Relaxed structures: PbSe2

In PbSe2, every Pb atom was replaced by Ge or Sn. Each began in the structure of PbSe2, and the atoms and the lattice relaxed within its symmetry.

PbSe2 (I4/mcm), relaxed in LDA (SIESTA):
{"group": "I4/mcm", "cell": {"a": 6.341, "c": 7.746}, "sites": [["Pb", "4a", 0, 0, 0.25], ["Se", "8h", 0.1356, 0.3644, 0]]}

GeSe2 (I4/mcm), unstable to distortion according to a learned potential, relaxed in r2SCAN (our DFT code):
{"group": "I4/mcm", "cell": {"a": 6.177, "c": 7.084}, "sites": [["Ge", "4a", 0, 0, 0.25], ["Se", "8h", 0.1363, 0.3637, 0]]}

GeSe2 (I4/mcm), unstable to distortion according to a learned potential, relaxed in PBEsol (our DFT code):
{"group": "I4/mcm", "cell": {"a": 6.085, "c": 6.962}, "sites": [["Ge", "4a", 0, 0, 0.25], ["Se", "8h", 0.1397, 0.3603, 0]]}

GeSe2 (I4/mcm), unstable to distortion according to a learned potential, relaxed in rMS-RPBEl (VASP):
{"group": "I4/mcm", "cell": {"a": 6.172, "c": 7.1}, "sites": [["Ge", "4a", 0, 0, 0.25], ["Se", "8h", 0.1377, 0.3623, 0]]}

GeSe2 (I4/mcm), unstable to distortion according to a learned potential, relaxed in r2SCAN+rVV10 (VASP):
{"group": "I4/mcm", "cell": {"a": 6.154, "c": 7.028}, "sites": [["Ge", "4a", 0, 0, 0.25], ["Se", "8h", 0.1368, 0.3632, 0]]}

GeSe2 (I4/mcm), unstable to distortion according to a learned potential, relaxed in HSE06 (our DFT code):
{"group": "I4/mcm", "cell": {"a": 6.148, "c": 7.06}, "sites": [["Ge", "4a", 0, 0, 0.25], ["Se", "8h", 0.1363, 0.3637, 0]]}

GeSe2 (I4/mcm), unstable to distortion according to a learned potential, relaxed in LDA (SIESTA):
{"group": "I4/mcm", "cell": {"a": 6.106, "c": 6.933}, "sites": [["Ge", "4a", 0, 0, 0.25], ["Se", "8h", 0.1415, 0.3585, 0]]}

SnSe2 (I4/mcm), unstable to distortion according to a learned potential, relaxed in r2SCAN (our DFT code):
{"group": "I4/mcm", "cell": {"a": 6.414, "c": 7.552}, "sites": [["Se", "8h", 0.1313, 0.3687, 0], ["Sn", "4a", 0, 0, 0.25]]}

SnSe2 (I4/mcm), unstable to distortion according to a learned potential, relaxed in PBEsol (our DFT code):
{"group": "I4/mcm", "cell": {"a": 6.337, "c": 7.394}, "sites": [["Se", "8h", 0.1338, 0.3662, 0], ["Sn", "4a", 0, 0, 0.25]]}

SnSe2 (I4/mcm), unstable to distortion according to a learned potential, relaxed in optB88-vdW (VASP):
{"group": "I4/mcm", "cell": {"a": 6.437, "c": 7.603}, "sites": [["Se", "8h", 0.1336, 0.3664, 0], ["Sn", "4a", 0, 0, 0.25]]}

SnSe2 (I4/mcm), unstable to distortion according to a learned potential, relaxed in rMS-RPBEl (VASP):
{"group": "I4/mcm", "cell": {"a": 6.432, "c": 7.577}, "sites": [["Se", "8h", 0.1318, 0.3682, 0], ["Sn", "4a", 0, 0, 0.25]]}

SnSe2 (I4/mcm), unstable to distortion according to a learned potential, relaxed in r2SCAN+rVV10 (VASP):
{"group": "I4/mcm", "cell": {"a": 6.386, "c": 7.449}, "sites": [["Se", "8h", 0.1319, 0.3681, 0], ["Sn", "4a", 0, 0, 0.25]]}

SnSe2 (I4/mcm), unstable to distortion according to a learned potential, relaxed in HSE06 (our DFT code):
{"group": "I4/mcm", "cell": {"a": 6.385, "c": 7.572}, "sites": [["Se", "8h", 0.1312, 0.3688, 0], ["Sn", "4a", 0, 0, 0.25]]}

SnSe2 (I4/mcm), unstable to distortion according to a learned potential, relaxed in LDA (SIESTA):
{"group": "I4/mcm", "cell": {"a": 6.314, "c": 7.443}, "sites": [["Se", "8h", 0.1367, 0.3633, 0], ["Sn", "4a", 0, 0, 0.25]]}

GeSe2 (I4/mcm), held on the lattice of PbSe2, relaxed in r2SCAN (our DFT code):
{"group": "I4/mcm", "cell": {"a": 6.479, "c": 7.798}, "sites": [["Ge", "4a", 0, 0, 0.25], ["Se", "8h", 0.1313, 0.3687, 0]]}

GeSe2 (I4/mcm), held on the lattice of PbSe2, relaxed in PBEsol (our DFT code):
{"group": "I4/mcm", "cell": {"a": 6.38, "c": 7.718}, "sites": [["Ge", "4a", 0, 0, 0.25], ["Se", "8h", 0.1347, 0.3653, 0]]}

GeSe2 (I4/mcm), held on the lattice of PbSe2, relaxed in rMS-RPBEl (VASP):
{"group": "I4/mcm", "cell": {"a": 6.498, "c": 7.864}, "sites": [["Ge", "4a", 0, 0, 0.25], ["Se", "8h", 0.1319, 0.3681, 0]]}

GeSe2 (I4/mcm), held on the lattice of PbSe2, relaxed in r2SCAN+rVV10 (VASP):
{"group": "I4/mcm", "cell": {"a": 6.439, "c": 7.704}, "sites": [["Ge", "4a", 0, 0, 0.25], ["Se", "8h", 0.1322, 0.3678, 0]]}

GeSe2 (I4/mcm), held on the lattice of PbSe2, relaxed in HSE06 (our DFT code):
{"group": "I4/mcm", "cell": {"a": 6.452, "c": 7.815}, "sites": [["Ge", "4a", 0, 0, 0.25], ["Se", "8h", 0.1315, 0.3685, 0]]}

GeSe2 (I4/mcm), held on the lattice of PbSe2, relaxed in LDA (SIESTA):
{"group": "I4/mcm", "cell": {"a": 6.344, "c": 7.739}, "sites": [["Ge", "4a", 0, 0, 0.25], ["Se", "8h", 0.1386, 0.3614, 0]]}
